Computed properties of Sn2HfSiS2Se6 (Cm)

This crystal was derived from SnGeSSe3 (P3m1; itself made from SnSe2 by substitution) by replacing Ge by Hf, then replacing 50% of the Hf by Si in an ordered pattern.

How was it computed?
We optimised the atoms and lattice with plane-wave r2SCAN+D3(BJ) in our DFT code, keeping the symmetry. We then ran the hybrid HSE06+D3(BJ) (our DFT code) and TASK (VASP) on the result. For comparison we relaxed it with rVV10 (our DFT code).

Computing times, on virtual CPUs of a shared AMD EPYC server
Method | k-points | One run
r2SCAN+D3(BJ) (our DFT code) | 8×8×8 | 3.2 min on 4 CPUs
r2SCAN+D3(BJ) (VASP) | 8×8×8 | not given
rVV10 (our DFT code) | 8×8×8 | 3.8 min on 2 CPUs
TASK (VASP) | 8×8×8 | not given
r2SCAN (our DFT code) | 8×8×8 | 4 min on 2 CPUs
HISS (our DFT code) | 5×5×5 | 1.6 min on 8 CPUs
HSE06+D3(BJ) (our DFT code) | 5×5×5 | 1.7 min on 8 CPUs
One run is the wall time to compute the 12-atom cell from scratch, at fixed geometry with those k-points, plus any analysis of its bands, orbitals and charges, which differs between methods.

The formation energy's elemental references include the S8 molecule. TASK is a meta-GGA for band gaps, whose exchange depends strongly on the kinetic energy density, with LDA correlation.

Where are the atoms?
Monoclinic, Cm (No. 8), with a = 25.514 Å, b = 3.636 Å, c = 6.517 Å, β = 103.5°
S 2a (0.3128, 0, 0.653), 2a (0.8135, 0, 0.150)
Si 2a (0.9858, 0, 0.933)
Hf 2a (0.5057, 0, 0.487)
Se 2a (0.6899, 0, 0.371), 2a (0.1893, 0, 0.875), 2a (0.0691, 0, 0.420), 2a (0.5507, 0, 0.907), 2a (0.9348, 0, 0.588), 2a (0.4398, 0, 0.089)
Sn 2a (0.2550, 0, 0.265), 2a (0.7537, 0, 0.763)

What does the calculation predict?
Property | Method and value
Band gap (eV) | r2SCAN+D3(BJ) gives 0.57, HSE06+D3(BJ) gives 0.98, rVV10 gives 0.35, TASK gives 1.05
Formation energy (eV/atom) | r2SCAN+D3(BJ) gives −0.688, rVV10 gives −0.529
Volume per atom (Å³) | r2SCAN+D3(BJ) gives 24.49, rVV10 gives 25.23

In r2SCAN+D3(BJ) the gap is indirect; the valence edge is mainly Se p.

What is known of its stability?
Its r2SCAN+D3(BJ) energy of mixing from SnHfSSe3 and SnSiSSe3 in the P3m1 structure is +37 meV/atom.